Computed properties of Ni3In2PBr (R3m)

The starting structure is that of Ni3In2Se2 (R-3m), with Se replaced by equal parts of P and Br in one ordered arrangement.

The geometry is from PBEsol (VASP, 450 eV cutoff) under symmetry constraints. Values from the machine-learned potential PET-OMat-S and LDA (Quantum ESPRESSO) follow a separate relaxation.

Computing times, on virtual CPUs of a shared server
Method | k-points | One run
PBEsol (VASP) | 8×8×8 | not given
LDA (Quantum ESPRESSO) | 8×8×8 | 2.2 min on 8 CPUs
r2SCAN (VASP) | 8×8×8 | not given
PET-OMat-S | n/a | under 1 s on 1 CPU
One run is the wall time to compute the 7-atom cell from scratch, at fixed geometry with those k-points, plus any analysis of its bands, orbitals and charges, which differs between methods.

The properties listed below are for a state with no moment on Ni. The formation energy's elemental references include the Br2 molecule and orthorhombic P. The density of states is a broadened average over interpolated bands, and can be 20% or more from the value at the Fermi level itself. The k-mesh alone can make changes of about 3% in the density of states, so its trend here is hardly resolved.

The crystal is trigonal (R3m). Its primitive cell in extended XYZ format, in Å:
7
Lattice="0 3.0952 -4.5946 2.6805 -1.5476 -4.5946 -2.6805 -1.5476 -4.5946" pbc="T T T"
P 0 0 -3.882
Ni 0 1.523 -2.387
Ni 1.319 -0.761 -2.387
Ni -1.319 -0.761 -2.387
Br 0 0 -9.825
In 0 0 -13.783
In 0 0 -6.7

Property | Method and value
Formation energy (eV/atom) | PBEsol gives −0.281, PET-OMat-S gives −0.237, LDA gives −0.324
Volume per atom (Å³) | PBEsol gives 16.34, PET-OMat-S gives 17.19, LDA gives 15.76
Bulk modulus (GPa) | PET-OMat-S gives 69
Density of states at E_F (states/eV per atom) | PBEsol gives 0.46, LDA gives 0.45
Shear modulus (GPa) | PET-OMat-S gives 33
Debye temperature from elasticity (K) | PET-OMat-S gives 277
Highest phonon at Γ (cm⁻¹) | PBEsol gives 430, PET-OMat-S gives 412

It has no band gap in PBEsol, and the states at the Fermi level are mainly Ni d.

At 0 K, PBEsol finds no imaginary vibration at the zone centre.